La4V6O19 (C2)

The starting structure is that of La4Ru6O19 (I23), with Ru replaced by V.

VASP relaxed the atoms and the lattice in PBE+U, with PBE PAW potentials (O, V_pv, La), a 520 eV cutoff, Gaussian smearing of 0.05 eV, U = 3.25 eV on V d and 4×4×4 k-points along the computed cell's own vectors. r2SCAN was run once at that geometry, with no U, from the same starting spins. The spins are collinear and spin–orbit coupling is left out, so no moment has an orbital part. An atom's moment is the part within a sphere round it, so the atoms' moments needn't add up to the cell's. In a test, such moments on V to Ni lay typically 0.2 to 0.4 μB from measured ordered moments. In a test, a search of spin orders like the one below ended with antiparallel spins for three in four known antiferromagnets, and with parallel ones for seven in eight ferromagnets.

Computing times, on virtual CPUs of a shared Intel Xeon server
Method | k-points | Work | Runs | Total CPU time
PBE+U (VASP) | 4×4×4 | 1 cell of 29 atoms, relaxed | 14 | 29 h
r2SCAN (VASP) | 4×4×4 | 1 cell of 29 atoms, fixed geometry | 1 | 5.8 h
A total includes any relaxation, mostly from another method's geometry, and further runs for band edges, spin states, other properties or references, whose cells and meshes can differ.

A machine-learned potential finds that the relaxed structure, once disturbed, distorts and gains about 10 meV per atom or more. The PBE+U formation energy is against the pure elements, each relaxed by the same method but with no U on V. It includes the fitted corrections of Wang et al. (2021) that the Materials Project uses: −0.687 eV for each O and −1.700 eV for each V. In a test on known compounds, such values lay typically 0.05 eV per atom from measured enthalpies, and over 0.18 in one case of ten. It doesn't show whether the crystal is stable against other compounds.

Net spin moment of the 29-atom cell: PBE+U gives 0.00 μB, r2SCAN gives 0.05 μB
Formation energy: PBE+U gives −2.985 eV/atom
Volume: PBE+U gives 12.33 Å³ per atom

In PBE+U the state given has antiparallel spins that cancel, and a gap at the computed k-points. Its spins started with sizes of 3 μB on V. The crystal was first relaxed from a start with parallel spins, and two other patterns of signs were then tried at that geometry. The lower lay 3 meV per atom of V below the first state, so it was relaxed in its turn and is the one given. The first had parallel spins, with a net moment of 4.00 μB for this cell. So small a difference leaves the true order open. The relaxation kept the symmetry of the atoms and their starting spins. Any distortions of under 0.02 Å were then averaged out. The crystal started in the space group I23 and ended in C2. That change may belong to this one state at 0 K, and need not be seen in a sample.

The crystal is monoclinic, C2 (No. 5), with a = 12.587 Å, b = 8.999 Å, c = 8.903 Å, β = 134.8°. These and the sites are of the conventional cell, and the computed one has 29 atoms.

Element | Site | Position | Spin moment in PBE+U (μB) | Spin moment in r2SCAN (μB)
O | 2a | 0, 0.6555, 0 | 0.00 | 0.00
O | 4c | 0.0006, 0.9945, 0.3543 | −0.01 | 0.00
O | 4c | 0.1428, 0.4960, 0.6436 | −0.02 | −0.01
O | 2a | 0, 0.3558, 0 | 0.01 | 0.00
O | 2a | 0, 0.0041, 0 | 0.00 | 0.00
O | 4c | 0.2058, 0.1792, 0.7391 | −0.03 | −0.04
O | 4c | 0.0354, 0.2901, 0.3533 | −0.03 | −0.03
O | 4c | 0.3269, 0.9722, 0.0375 | −0.01 | 0.00
O | 4c | 0.3312, 0.0376, 0.6189 | −0.02 | 0.00
O | 4c | 0.4649, 0.2115, 0.3001 | −0.01 | −0.01
O | 4c | 0.2905, 0.3275, 0.3271 | 0.00 | 0.00
V | 2b | 0, 0.1497, 1/2 | 0.97 | 0.85
V | 4c | 0.0000, 0.4859, 0.3376 | 0.62 | 0.56
V | 4c | 0.1591, 0.5045, 0.1602 | −0.96 | −0.88
V | 2b | 0, 0.8296, 1/2 | 0.00 | 0.01
La | 4c | 0.1577, 0.8384, 0.3194 | 0.00 | 0.00
La | 4c | 0.1638, 0.1653, 0.0076 | 0.00 | 0.00